Relaxed structures: K3GaO3

In K3GaO3, one K atom in 12 (6-fold site) was replaced by Rb, Sr or Ba. All runs used one cell of 28 atoms, in which the atoms and the lattice relaxed.

K3GaO3 (C2/m), relaxed in PBEsol (Quantum ESPRESSO):
{"group": "C2/m", "cell": {"a": 7.069, "b": 11.023, "c": 6.435, "beta": 101.77}, "sites": [["Ga", "4i", 0.172, 0, 0.1477], ["K", "4g", 0, 0.2577, 0], ["K", "4h", 0, 0.1926, 0.5], ["K", "4i", 0.1262, 0.5, 0.352], ["O", "4i", 0.0989, 0, 0.8413], ["O", "8j", 0.2054, 0.3623, 0.7331]]}

K3GaO3 (C2/m), relaxed in PBE+D3(BJ) (CP2K):
{"group": "C2/m", "cell": {"a": 7.141, "b": 11.099, "c": 6.496, "beta": 101.79}, "sites": [["Ga", "4i", 0.1719, 0, 0.1487], ["K", "4g", 0, 0.2591, 0], ["K", "4h", 0, 0.1914, 0.5], ["K", "4i", 0.1262, 0.5, 0.3507], ["O", "4i", 0.0995, 0, 0.8413], ["O", "8j", 0.2057, 0.3617, 0.7322]]}

Rb substituting for K (6-fold site) in K3GaO3 (C2/m), 1 in 12, relaxed in PBEsol (Quantum ESPRESSO):
28
Lattice="-7.1404 0 0.0075 2.2265 -5.5064 6.3076 2.2265 5.5064 6.3076" pbc="T T T"
Ga -6.1 0 0.916
O -0.872 0 0.954
Rb -3.117 0 2.213
K -0.652 -2.13 3.156
K -0.652 2.13 3.156
K -5.368 0 4.127
O 0.496 -3.99 4.604
O 0.496 3.99 4.604
O -3.112 -1.523 4.686
O -3.112 1.523 4.686
O -0.457 0 5.317
Ga -2.392 0 5.419
K -1.356 -2.835 6.306
K 2.209 -2.681 6.313
K 2.209 2.681 6.313
K -1.356 2.835 6.306
Ga -0.318 0 7.249
O -2.245 0 7.347
O -3.197 -3.977 7.989
O 0.4 -1.52 7.992
O 0.4 1.52 7.992
O -3.197 3.977 7.989
K 2.656 0 8.505
K -2.012 -2.114 9.473
K -2.012 2.114 9.473
K 0.474 0 10.389
O -1.751 0 11.589
Ga 3.452 0 11.649

Rb substituting for K (6-fold site) in K3GaO3 (C2/m), 1 in 12, relaxed in PBE+D3(BJ) (CP2K):
28
Lattice="-7.2299 0 0.0051 2.2565 -5.5469 6.3575 2.2565 5.5469 6.3575" pbc="T T T"
Ga -6.162 0 0.906
O -0.866 0 0.969
Rb -3.146 0 2.221
K -0.656 -2.132 3.18
K -0.656 2.132 3.18
K -5.442 0 4.159
O 0.498 -4.015 4.644
O 0.498 4.015 4.644
O -3.154 -1.537 4.728
O -3.154 1.537 4.728
O -0.468 0 5.354
Ga -2.429 0 5.475
K -1.373 -2.864 6.349
K -1.373 2.864 6.349
K 2.236 -2.69 6.361
K 2.236 2.69 6.361
Ga -0.314 0 7.309
O -2.266 0 7.42
O -3.23 -4 8.042
O -3.23 4 8.042
O 0.408 -1.538 8.058
O 0.408 1.538 8.058
K 2.697 0 8.567
K -2.034 -2.116 9.545
K -2.034 2.116 9.545
K 0.479 0 10.475
O -1.774 0 11.66
Ga 3.493 0 11.749

Sr substituting for K (6-fold site) in K3GaO3 (C2/m), 1 in 12, relaxed in PBEsol (Quantum ESPRESSO):
28
Lattice="-7.0474 0 -0.0069 2.2105 -5.6209 6.32 2.2105 5.6209 6.32" pbc="T T T"
Ga -6.013 0 0.957
O -0.932 0 1.141
O -5.149 -1.468 1.7
O -5.149 1.468 1.7
Sr -3.14 0 2.295
K -0.613 -2.26 3.148
K -0.613 2.26 3.148
K -5.376 0 4.191
O -3.021 -1.465 4.401
O -3.021 1.465 4.401
O 0.475 -4.081 4.686
O 0.475 4.081 4.686
Ga -2.357 0 5.344
O -0.45 0 5.326
K -1.286 -2.823 6.271
K -4.806 -2.73 6.287
K -4.806 2.73 6.287
K -1.286 2.823 6.271
O -2.277 0 7.271
Ga -0.313 0 7.255
O 0.392 -1.533 8
O 0.392 1.533 8
K 2.601 0 8.575
K -1.971 -2.12 9.452
K -1.971 2.12 9.452
K 0.432 0 10.486
O -1.787 0 11.699
Ga 3.335 0 11.784

Sr substituting for K (6-fold site) in K3GaO3 (C2/m), 1 in 12, relaxed in PBE+D3(BJ) (CP2K):
28
Lattice="-7.1364 0 -0.0136 2.2444 -5.6542 6.3634 2.2444 5.6542 6.3634" pbc="T T T"
Ga -6.085 0 0.944
O -0.938 0 1.15
O -5.217 -1.486 1.701
O -5.217 1.486 1.701
Sr -3.171 0 2.3
K -0.608 -2.249 3.166
K -0.608 2.249 3.166
K -5.446 0 4.231
O -3.069 -1.483 4.448
O -3.069 1.483 4.448
O 0.489 -4.098 4.702
O 0.489 4.098 4.702
Ga -2.395 0 5.399
O -0.467 0 5.353
K -1.299 -2.847 6.307
K -4.853 -2.736 6.324
K -4.853 2.736 6.324
K -1.299 2.847 6.307
O -2.29 0 7.346
Ga -0.303 0 7.305
O 0.413 -1.551 8.049
O 0.413 1.551 8.049
K 2.643 0 8.627
K -1.991 -2.111 9.516
K -1.991 2.111 9.516
K 0.448 0 10.556
O -1.801 0 11.753
Ga 3.385 0 11.856

Ba substituting for K (6-fold site) in K3GaO3 (C2/m), 1 in 12, relaxed in PBEsol (Quantum ESPRESSO) (doubtful):
28
Lattice="-7.1513 0 0.0051 2.2319 -5.6159 6.328 2.2319 5.6159 6.328" pbc="T T T"
Ga -6.089 0 0.916
O -0.872 0 1.065
Ba -3.149 0 2.288
K -0.598 -2.273 3.152
K -0.598 2.273 3.152
K -5.5 0 4.252
O -3.112 -1.486 4.526
O -3.112 1.486 4.526
O 0.484 -4.078 4.676
O 0.484 4.078 4.676
O -0.521 0 5.344
Ga -2.438 0 5.437
K -1.324 -2.806 6.271
K -4.894 -2.743 6.31
K -4.894 2.743 6.31
K -1.324 2.806 6.271
Ga -0.325 0 7.277
O -2.286 0 7.358
O -3.056 -4.122 8.008
O 0.385 -1.539 8.016
O 0.385 1.539 8.016
O -3.056 4.122 8.008
K 2.622 0 8.551
K -2.016 -2.092 9.48
K -2.016 2.092 9.48
K 0.447 0 10.485
O -1.812 0 11.661
Ga 3.408 0 11.744

Ba substituting for K (6-fold site) in K3GaO3 (C2/m), 1 in 12, relaxed in PBE+D3(BJ) (CP2K):
28
Lattice="-7.2443 0 -0.0016 2.2669 -5.6528 6.3768 2.2669 5.6528 6.3768" pbc="T T T"
Ga -6.166 0 0.897
O -0.876 0 1.061
Ba -3.177 0 2.295
K -0.586 -2.265 3.18
K -0.586 2.265 3.18
K -5.569 0 4.291
O -3.155 -1.505 4.579
O -3.155 1.505 4.579
O 0.491 -4.097 4.701
O 0.491 4.097 4.701
O -0.533 0 5.373
Ga -2.474 0 5.499
K -1.349 -2.832 6.316
K -1.349 2.832 6.316
K -4.958 -2.753 6.36
K -4.958 2.753 6.36
Ga -0.309 0 7.329
O -2.294 0 7.438
O -3.096 -4.142 8.058
O 0.405 -1.558 8.074
O 0.405 1.558 8.074
O -3.096 4.142 8.058
K 2.67 0 8.602
K -2.033 -2.089 9.557
K -2.033 2.089 9.557
K 0.464 0 10.558
O -1.828 0 11.717
Ga 3.461 0 11.815
